Relaxed structures: ScZr2N3

The outermost plane of N on both faces of a (10-10) film of ScZr2N3 was replaced by C, O or P. The film has 24 atoms in its cell. They relaxed, at the in-plane lattice that an earlier step gave it.

A (10-10) film of ScZr2N3, about 11 Å thick ({211} on the underlying cubic axes), relaxed in PBEsol:
24
Lattice="3.2 0 0 0 7.8292 0 0 0 23.1613" pbc="T T F"
Zr 0 2.646 6.654
N 0 6.636 6.772
Sc 1.6 7.725 7.324
N 1.6 3.838 7.447
Zr 0 5.285 8.208
N 0 1.399 8.299
Zr 1.6 2.604 9.346
N 1.6 6.553 9.273
N 0 3.928 10.193
Sc 0 7.824 10.181
N 1.6 1.28 11.149
Zr 1.6 5.236 11.091
N 0 6.549 12.012
Zr 0 2.593 12.07
Sc 1.6 0.005 12.98
N 1.6 3.901 12.968
Zr 0 5.225 13.816
N 0 1.276 13.888
N 1.6 6.43 14.863
Zr 1.6 2.544 14.953
N 0 3.991 15.714
Sc 0 0.105 15.837
N 1.6 1.193 16.389
Zr 1.6 5.183 16.507

A (10-10) film of ScZr2N3, about 11 Å thick ({211} on the underlying cubic axes), relaxed in r2SCAN:
24
Lattice="3.2 0 0 0 7.8292 0 0 0 23.1613" pbc="T T F"
Zr 0 2.647 6.584
N 0 6.637 6.715
Sc 1.6 7.745 7.241
N 1.6 3.848 7.425
Zr 0 5.302 8.153
N 0 1.41 8.258
Zr 1.6 2.607 9.314
N 1.6 6.555 9.254
N 0 3.928 10.177
Sc 0 7.822 10.162
N 1.6 1.28 11.139
Zr 1.6 5.235 11.088
N 0 6.549 12.022
Zr 0 2.594 12.073
Sc 1.6 0.007 12.999
N 1.6 3.901 12.984
Zr 0 5.222 13.847
N 0 1.274 13.907
N 1.6 6.419 14.904
Zr 1.6 2.527 15.008
N 0 3.981 15.736
Sc 0 0.084 15.92
N 1.6 1.193 16.446
Zr 1.6 5.182 16.577

A (10-10) film of ScZr2N3, about 11 Å thick ({211} on the underlying cubic axes), with C for the outermost N, relaxed in PBEsol:
24
Lattice="3.2 0 0 0 7.8292 0 0 0 22.8547" pbc="T T F"
Zr 0 2.557 6.483
C 0 6.631 6.495
N 1.6 3.781 7.255
Sc 1.6 7.757 7.274
Zr 0 5.242 8.024
N 0 1.385 8.208
N 1.6 6.548 9.132
Zr 1.6 2.607 9.173
Sc 0 7.825 10.031
N 0 3.905 10.064
Zr 1.6 5.249 10.89
N 1.6 1.293 10.993
N 0 6.537 11.861
Zr 0 2.58 11.965
Sc 1.6 0.004 12.824
N 1.6 3.924 12.79
N 0 1.281 13.723
Zr 0 5.222 13.682
N 1.6 6.444 14.647
Zr 1.6 2.587 14.83
Sc 0 0.072 15.581
N 0 4.048 15.599
C 1.6 1.198 16.36
Zr 1.6 5.272 16.372

A (10-10) film of ScZr2N3, about 11 Å thick ({211} on the underlying cubic axes), with C for the outermost N, relaxed in r2SCAN:
24
Lattice="3.2 0 0 0 7.8292 0 0 0 22.8547" pbc="T T F"
Zr 0 2.519 6.405
C 0 6.642 6.433
N 1.6 3.785 7.236
Sc 1.6 7.769 7.204
Zr 0 5.268 7.929
N 0 1.402 8.179
Zr 1.6 2.616 9.139
N 1.6 6.547 9.11
Sc 0 0.004 10.012
N 0 3.901 10.059
Zr 1.6 5.26 10.871
N 1.6 1.297 10.986
N 0 6.532 11.869
Zr 0 2.569 11.984
N 1.6 3.928 12.796
Sc 1.6 7.825 12.842
N 0 1.282 13.745
Zr 0 5.213 13.716
N 1.6 6.428 14.676
Zr 1.6 2.561 14.926
N 0 4.044 15.619
Sc 0 0.06 15.651
C 1.6 1.187 16.421
Zr 1.6 5.31 16.45

A (10-10) film of ScZr2N3, about 11 Å thick ({211} on the underlying cubic axes), with O for the outermost N, relaxed in PBEsol:
24
Lattice="3.2 0 0 0 7.8292 0 0 0 22.8547" pbc="T T F"
Zr 0 2.649 6.503
O 0 6.66 6.675
N 1.6 3.884 7.25
Sc 1.6 7.731 7.255
Zr 0 5.194 8.147
N 0 1.321 8.17
Zr 1.6 2.593 9.146
N 1.6 6.535 9.119
Sc 0 0.019 10.03
N 0 3.929 10.04
N 1.6 1.273 10.998
Zr 1.6 5.232 10.98
Zr 0 2.597 11.875
N 0 6.556 11.857
N 1.6 3.9 12.815
Sc 1.6 7.81 12.824
N 0 1.294 13.736
Zr 0 5.236 13.709
Zr 1.6 2.635 14.708
N 1.6 6.508 14.685
Sc 0 0.098 15.6
N 0 3.946 15.604
O 1.6 1.17 16.18
Zr 1.6 5.18 16.351

A (10-10) film of ScZr2N3, about 11 Å thick ({211} on the underlying cubic axes), with O for the outermost N, relaxed in r2SCAN:
24
Lattice="3.2 0 0 0 7.8292 0 0 0 22.8547" pbc="T T F"
Zr 0 2.645 6.435
O 0 6.653 6.627
N 1.6 3.889 7.226
Sc 1.6 7.748 7.182
N 0 1.324 8.128
Zr 0 5.202 8.106
Zr 1.6 2.59 9.119
N 1.6 6.536 9.099
Sc 0 0.016 10.01
N 0 3.933 10.018
N 1.6 1.271 10.991
Zr 1.6 5.232 10.979
Zr 0 2.597 11.876
N 0 6.558 11.864
N 1.6 3.896 12.836
Sc 1.6 7.813 12.845
Zr 0 5.239 13.736
N 0 1.293 13.755
Zr 1.6 2.627 14.749
N 1.6 6.505 14.727
N 0 3.941 15.628
Sc 0 0.081 15.673
O 1.6 1.176 16.227
Zr 1.6 5.184 16.42

A (10-10) film of ScZr2N3, about 11 Å thick ({211} on the underlying cubic axes), with P for the outermost N, relaxed in PBEsol:
24
Lattice="3.2 0 0 0 7.8292 0 0 0 22.8547" pbc="T T F"
P 0 6.652 5.78
Zr 0 2.567 6.493
N 1.6 3.817 7.214
Sc 1.6 0.024 7.411
Zr 0 5.158 8.09
N 0 1.306 8.242
N 1.6 6.52 9.099
Zr 1.6 2.606 9.156
N 0 3.936 10.036
Sc 0 0.003 10.051
Zr 1.6 5.233 10.936
N 1.6 1.288 11.009
N 0 6.541 11.846
Zr 0 2.596 11.919
N 1.6 3.893 12.819
Sc 1.6 7.826 12.804
Zr 0 5.223 13.698
N 0 1.309 13.756
N 1.6 6.523 14.613
Zr 1.6 2.672 14.765
Sc 0 7.806 15.443
N 0 4.012 15.64
Zr 1.6 5.262 16.362
P 1.6 1.178 17.075

A (10-10) film of ScZr2N3, about 11 Å thick ({211} on the underlying cubic axes), with P for the outermost N, relaxed in r2SCAN:
24
Lattice="3.2 0 0 0 7.8292 0 0 0 22.8547" pbc="T T F"
P 0 6.63 5.725
Zr 0 2.561 6.416
N 1.6 3.823 7.198
Sc 1.6 0.03 7.346
Zr 0 5.165 8.038
N 0 1.313 8.2
Zr 1.6 2.607 9.131
N 1.6 6.524 9.073
Sc 0 0.004 10.031
N 0 3.934 10.018
Zr 1.6 5.234 10.927
N 1.6 1.285 11.003
Zr 0 2.595 11.928
N 0 6.544 11.852
N 1.6 3.895 12.837
Sc 1.6 7.825 12.823
Zr 0 5.222 13.724
N 0 1.305 13.782
N 1.6 6.517 14.655
Zr 1.6 2.664 14.816
Sc 0 7.799 15.508
N 0 4.006 15.657
Zr 1.6 5.268 16.439
P 1.6 1.199 17.129
